Relaxed structures: Sr2MnReBi4

In Sr2MnReBi4, every Bi atom was replaced by Sb or Pb. Each began in the structure of Sr2MnReBi4, and the atoms and the lattice relaxed within its symmetry.

Sr2MnReSb4 (I-4m2), held on the lattice of Sr2MnReBi4, spin-polarized, relaxed in PBE (VASP):
{"group": "I-4m2", "cell": {"a": 4.51, "c": 22.729}, "sites": [["Mn", "2d", 0, 0.5, 0.75], ["Re", "2c", 0, 0.5, 0.25], ["Sb", "4e", 0, 0, 0.3161], ["Sb", "4f", 0, 0.5, 0.0006], ["Sr", "4e", 0, 0, 0.1187]]}
